Tetragonal La4Pb3GeO4 from first principles

This crystal was built from LaSnO (P4/nmm) by replacing 75% of the Sn by Pb in an ordered pattern, then replacing Sn by Ge.

The DFT code relaxed the cell in PBEsol, with the DFT code's soft PAW datasets, plane waves to 420 eV, Gaussian smearing of 0.1 eV. A copy was also relaxed with the hybrid HSE12s+SOC and the machine-learned potential MACE-MPA-0.

Computing times, on virtual CPUs of a shared AMD EPYC server
Method | k-points | One run
PBEsol | 6×6×6 | 66 s on 1 CPU
r2SCAN | 6×6×6 | 88 s on 1 CPU
HSE12s+SOC | 6×6×6 | 7.4 min on 16 CPUs
MACE-MPA-0 | n/a | under 1 s on 1 CPU
One run is the wall time to compute the 12-atom cell from scratch, at fixed geometry with those k-points, plus any analysis of its bands, orbitals and charges, which differs between methods.

PBEsol: This metal's shear constants change too much with the k-mesh or smearing to give. HSE12s+SOC tends to make a metal's bands too wide and its moments too large, so a GGA is often nearer to measurement. HSE12s is a refit of the screened hybrid HSE06, with more exact exchange of half the range. The density of states is a broadened average over interpolated bands, and can be 20% or more from the value at the Fermi level itself.

data_La4Pb3GeO4
_symmetry_space_group_name_H-M 'I4mm'
_symmetry_Int_Tables_number 107
_cell_length_a 5.746
_cell_length_b 5.746
_cell_length_c 16.562
_cell_angle_alpha 90
_cell_angle_beta 90
_cell_angle_gamma 90
loop_
_atom_site_label
_atom_site_fract_x
_atom_site_fract_y
_atom_site_fract_z
O1 0.25 0.25 0.2502
Pb1 0 0.5 0.0373
Pb2 0 0 0.4579
Ge1 0 0 0.9657
La1 0 0.5 0.3222
La2 0 0 0.6789
La3 0 0 0.1777

Method | Formation energy (eV/atom) | Volume per atom (Å³) | Bulk modulus (GPa) | Density of states within 0.4 eV of E_F (states/eV per atom)
PBEsol | −2.149 | 22.78 | 64 | 0.32
HSE12s+SOC | n/a | 23.35 | n/a | 0.23
MACE-MPA-0 | −2.202 | 23.43 | n/a | n/a

It has no band gap in PBEsol. It has none in HSE12s+SOC either. With 8×8×8 k-points in place of 6×6×6, PBEsol gives a density of states within 0.4 eV of E_F of 0.28 states/eV per atom.

At 0 K, PBEsol finds no imaginary vibration at the zone centre, though MACE-MPA-0 finds a vibration that is very soft or unstable.